Relaxed structures: LiInW2O8

In LiInW2O8, one Li atom in 4 was replaced by Na, Cu or Zn. All runs used one cell of 48 atoms, in which the atoms and the lattice relaxed.

LiInW2O8 (C2/c), relaxed in r2SCAN:
{"group": "C2/c", "cell": {"a": 9.595, "b": 11.666, "c": 4.946, "beta": 90.98}, "sites": [["In", "4e", 0, 0.3365, 0.75], ["Li", "4e", 0, 0.1476, 0.25], ["O", "8f", 0.1209, 0.1882, 0.5993], ["O", "8f", 0.1289, 0.3174, 0.1039], ["O", "8f", 0.1438, 0.0493, 0.0547], ["O", "8f", 0.1445, 0.4473, 0.5624], ["W", "8f", 0.2421, 0.0899, 0.7473]]}

Na substituting for Li in LiInW2O8 (C2/c), 1 in 4, relaxed in r2SCAN:
{"group": "C2", "cell": {"a": 13.747, "b": 11.708, "c": 9.677, "beta": 133.68}, "sites": [["In", "2a", 0, 0.7895, 0], ["In", "2b", 0, 0.2889, 0.5], ["In", "4c", 0.2468, 0.9612, 0.7469], ["Li", "2b", 0, 0.7663, 0.5], ["Li", "4c", 0.2493, 0.9825, 0.2496], ["Na", "2a", 0, 0.2811, 0], ["O", "4c", 0.0709, 0.9442, 0.6996], ["O", "4c", 0.0747, 0.444, 0.2031], ["O", "4c", 0.0747, 0.9364, 0.1966], ["O", "4c", 0.0749, 0.436, 0.6968], ["O", "4c", 0.0924, 0.6777, 0.2359], ["O", "4c", 0.093, 0.1792, 0.7377], ["O", "4c", 0.0981, 0.6723, 0.7445], ["O", "4c", 0.1035, 0.1695, 0.2521], ["O", "4c", 0.1495, 0.078, 0.0045], ["O", "4c", 0.1495, 0.5756, 0.5042], ["O", "4c", 0.1572, 0.5705, 0.0128], ["O", "4c", 0.1572, 0.0714, 0.5147], ["O", "4c", 0.1755, 0.8119, 0.5532], ["O", "4c", 0.1758, 0.8053, 0.051], ["O", "4c", 0.1766, 0.3065, 0.5481], ["O", "4c", 0.1861, 0.317, 0.058], ["W", "4c", 0.0024, 0.5343, 0.745], ["W", "4c", 0.0032, 0.0355, 0.2455], ["W", "4c", 0.2458, 0.7143, 0.5001], ["W", "4c", 0.25, 0.7138, 0.9965]]}

Na substituting for Li in LiInW2O8 (C2/c), 1 in 4, relaxed in PBEsol:
{"group": "C2", "cell": {"a": 13.742, "b": 11.699, "c": 9.681, "beta": 133.69}, "sites": [["In", "2a", 0, 0.7896, 0], ["In", "2b", 0, 0.2891, 0.5], ["In", "4c", 0.2468, 0.9611, 0.7468], ["Li", "2b", 0, 0.7674, 0.5], ["Li", "4c", 0.2492, 0.9817, 0.2494], ["Na", "2a", 0, 0.2808, 0], ["O", "4c", 0.0702, 0.9439, 0.698], ["O", "4c", 0.0743, 0.9365, 0.196], ["O", "4c", 0.0745, 0.4443, 0.2024], ["O", "4c", 0.0745, 0.4361, 0.6962], ["O", "4c", 0.0915, 0.6773, 0.2353], ["O", "4c", 0.0921, 0.1787, 0.7371], ["O", "4c", 0.0974, 0.6723, 0.7443], ["O", "4c", 0.103, 0.1692, 0.252], ["O", "4c", 0.1502, 0.0781, 0.0047], ["O", "4c", 0.1503, 0.5759, 0.5047], ["O", "4c", 0.1578, 0.5709, 0.0132], ["O", "4c", 0.158, 0.0719, 0.5153], ["O", "4c", 0.1759, 0.8118, 0.5537], ["O", "4c", 0.1765, 0.8053, 0.0528], ["O", "4c", 0.1771, 0.3066, 0.5493], ["O", "4c", 0.1868, 0.3171, 0.0587], ["W", "4c", 0.0024, 0.535, 0.7452], ["W", "4c", 0.0031, 0.0361, 0.246], ["W", "4c", 0.2457, 0.7137, 0.4996], ["W", "4c", 0.25, 0.2131, 0.003]]}

Cu substituting for Li in LiInW2O8 (C2/c), 1 in 4, relaxed in r2SCAN:
{"group": "C2", "cell": {"a": 13.656, "b": 11.663, "c": 9.591, "beta": 133.52}, "sites": [["Cu", "2a", 0, 0.2783, 0], ["In", "2a", 0, 0.7887, 0], ["In", "2b", 0, 0.2879, 0.5], ["In", "4c", 0.2485, 0.9621, 0.7484], ["Li", "2b", 0, 0.7734, 0.5], ["Li", "4c", 0.2497, 0.4757, 0.75], ["O", "4c", 0.0728, 0.9418, 0.702], ["O", "4c", 0.0739, 0.4431, 0.2023], ["O", "4c", 0.075, 0.4362, 0.696], ["O", "4c", 0.0758, 0.9368, 0.1963], ["O", "4c", 0.0937, 0.6782, 0.2384], ["O", "4c", 0.0938, 0.1774, 0.7384], ["O", "4c", 0.0971, 0.1747, 0.2396], ["O", "4c", 0.0975, 0.674, 0.741], ["O", "4c", 0.1524, 0.5756, 0.5088], ["O", "4c", 0.1525, 0.075, 0.0087], ["O", "4c", 0.1558, 0.0727, 0.5108], ["O", "4c", 0.1561, 0.5723, 0.0117], ["O", "4c", 0.1735, 0.3124, 0.0538], ["O", "4c", 0.1745, 0.8132, 0.5541], ["O", "4c", 0.1765, 0.3074, 0.5474], ["O", "4c", 0.1773, 0.8078, 0.0486], ["W", "4c", 0.0011, 0.035, 0.2426], ["W", "4c", 0.0014, 0.5355, 0.7429], ["W", "4c", 0.2483, 0.7147, 0.5062], ["W", "4c", 0.2491, 0.214, 0.0067]]}

Cu substituting for Li in LiInW2O8 (C2/c), 1 in 4, relaxed in PBEsol:
{"group": "C2", "cell": {"a": 13.631, "b": 11.642, "c": 9.577, "beta": 133.46}, "sites": [["Cu", "2a", 0, 0.2801, 0], ["In", "2a", 0, 0.7886, 0], ["In", "2b", 0, 0.2878, 0.5], ["In", "4c", 0.2484, 0.9623, 0.7484], ["Li", "2b", 0, 0.7759, 0.5], ["Li", "4c", 0.2495, 0.4732, 0.7498], ["O", "4c", 0.0722, 0.9412, 0.7009], ["O", "4c", 0.0735, 0.4427, 0.2011], ["O", "4c", 0.0747, 0.4363, 0.6954], ["O", "4c", 0.0759, 0.937, 0.1957], ["O", "4c", 0.0933, 0.6779, 0.2384], ["O", "4c", 0.0933, 0.1767, 0.7382], ["O", "4c", 0.0957, 0.1752, 0.2376], ["O", "4c", 0.0968, 0.6742, 0.7402], ["O", "4c", 0.1534, 0.5756, 0.5097], ["O", "4c", 0.1536, 0.0747, 0.0096], ["O", "4c", 0.1561, 0.0734, 0.5108], ["O", "4c", 0.1565, 0.573, 0.012], ["O", "4c", 0.1718, 0.3116, 0.0537], ["O", "4c", 0.1746, 0.8133, 0.5549], ["O", "4c", 0.177, 0.3078, 0.5485], ["O", "4c", 0.1781, 0.8084, 0.0495], ["W", "4c", 0.001, 0.0357, 0.2424], ["W", "4c", 0.0012, 0.5363, 0.743], ["W", "4c", 0.2487, 0.714, 0.5069], ["W", "4c", 0.2489, 0.2134, 0.007]]}

Zn substituting for Li in LiInW2O8 (C2/c), 1 in 4, relaxed in r2SCAN:
{"group": "C2", "cell": {"a": 13.666, "b": 11.611, "c": 9.573, "beta": 133.38}, "sites": [["In", "2a", 0, 0.7895, 0], ["In", "2b", 0, 0.2868, 0.5], ["In", "4c", 0.2478, 0.9641, 0.747], ["Li", "2b", 0, 0.776, 0.5], ["Li", "4c", 0.2496, 0.4728, 0.749], ["O", "4c", 0.0713, 0.4392, 0.1965], ["O", "4c", 0.073, 0.9401, 0.7021], ["O", "4c", 0.0755, 0.4357, 0.6964], ["O", "4c", 0.0763, 0.9374, 0.1961], ["O", "4c", 0.0949, 0.1773, 0.2358], ["O", "4c", 0.0957, 0.6774, 0.239], ["O", "4c", 0.0959, 0.6736, 0.7397], ["O", "4c", 0.0968, 0.1765, 0.741], ["O", "4c", 0.1529, 0.0751, 0.011], ["O", "4c", 0.1532, 0.5741, 0.5085], ["O", "4c", 0.1538, 0.0745, 0.5068], ["O", "4c", 0.1556, 0.5734, 0.0109], ["O", "4c", 0.1716, 0.3114, 0.0546], ["O", "4c", 0.1751, 0.8128, 0.5552], ["O", "4c", 0.1773, 0.31, 0.5487], ["O", "4c", 0.1774, 0.8104, 0.0476], ["W", "4c", 0, 0.5343, 0.7414], ["W", "4c", 0.0014, 0.0347, 0.7603], ["W", "4c", 0.2484, 0.7153, 0.5047], ["W", "4c", 0.2485, 0.7138, 0.9914], ["Zn", "2a", 0, 0.2798, 0]]}

Zn substituting for Li in LiInW2O8 (C2/c), 1 in 4, relaxed in PBEsol:
{"group": "C2", "cell": {"a": 13.656, "b": 11.6, "c": 9.57, "beta": 133.39}, "sites": [["In", "2a", 0, 0.7894, 0], ["In", "2b", 0, 0.2868, 0.5], ["In", "4c", 0.2477, 0.9642, 0.7468], ["Li", "2b", 0, 0.7774, 0.5], ["Li", "4c", 0.2494, 0.4713, 0.7487], ["O", "4c", 0.0709, 0.4388, 0.1955], ["O", "4c", 0.0726, 0.9395, 0.7013], ["O", "4c", 0.0754, 0.436, 0.696], ["O", "4c", 0.0763, 0.9376, 0.1956], ["O", "4c", 0.0939, 0.1773, 0.235], ["O", "4c", 0.0951, 0.6736, 0.7393], ["O", "4c", 0.0953, 0.6769, 0.2388], ["O", "4c", 0.0965, 0.1758, 0.7409], ["O", "4c", 0.1539, 0.0751, 0.5067], ["O", "4c", 0.154, 0.0751, 0.0118], ["O", "4c", 0.1541, 0.5743, 0.509], ["O", "4c", 0.1559, 0.5739, 0.0111], ["O", "4c", 0.1714, 0.311, 0.0547], ["O", "4c", 0.1754, 0.8126, 0.5563], ["O", "4c", 0.1779, 0.8109, 0.0485], ["O", "4c", 0.1779, 0.3105, 0.5498], ["W", "4c", 0.0002, 0.5349, 0.2585], ["W", "4c", 0.0017, 0.0352, 0.7606], ["W", "4c", 0.2484, 0.7133, 0.9914], ["W", "4c", 0.2487, 0.7148, 0.505], ["Zn", "2a", 0, 0.2807, 0]]}
